Relaxed structures: AgGaO2

In AgGaO2, every Ga atom was replaced by Al or Sc. Each began in the structure of AgGaO2, and the atoms and the lattice relaxed within its symmetry.

AgGaO2 (P63/mmc), relaxed in PBEsol (Quantum ESPRESSO):
{"group": "P6_3/mmc", "cell": {"a": 2.986, "c": 12.368}, "sites": [["Ag", "2c", "1/3", "2/3", 0.25], ["Ga", "2a", 0, 0, 0], ["O", "4f", "1/3", "2/3", 0.0815]]}

AgAlO2 (P63/mmc), relaxed in PBEsol (Quantum ESPRESSO):
{"group": "P6_3/mmc", "cell": {"a": 2.883, "c": 12.211}, "sites": [["Ag", "2c", "1/3", "2/3", 0.25], ["Al", "2a", 0, 0, 0], ["O", "4f", "1/3", "2/3", 0.0785]]}

AgScO2 (P63/mmc), held on the lattice of AgGaO2, relaxed in PBEsol (Quantum ESPRESSO):
{"group": "P6_3/mmc", "cell": {"a": 2.986, "c": 12.368}, "sites": [["Ag", "2c", "1/3", "2/3", 0.25], ["O", "4f", "1/3", "2/3", 0.0869], ["Sc", "2a", 0, 0, 0]]}

AgScO2 (P63/mmc), held on the lattice of AgGaO2, relaxed in r2SCAN (VASP):
{"group": "P6_3/mmc", "cell": {"a": 2.989, "c": 12.416}, "sites": [["Ag", "2c", "1/3", "2/3", 0.25], ["O", "4f", "1/3", "2/3", 0.0873], ["Sc", "2a", 0, 0, 0]]}
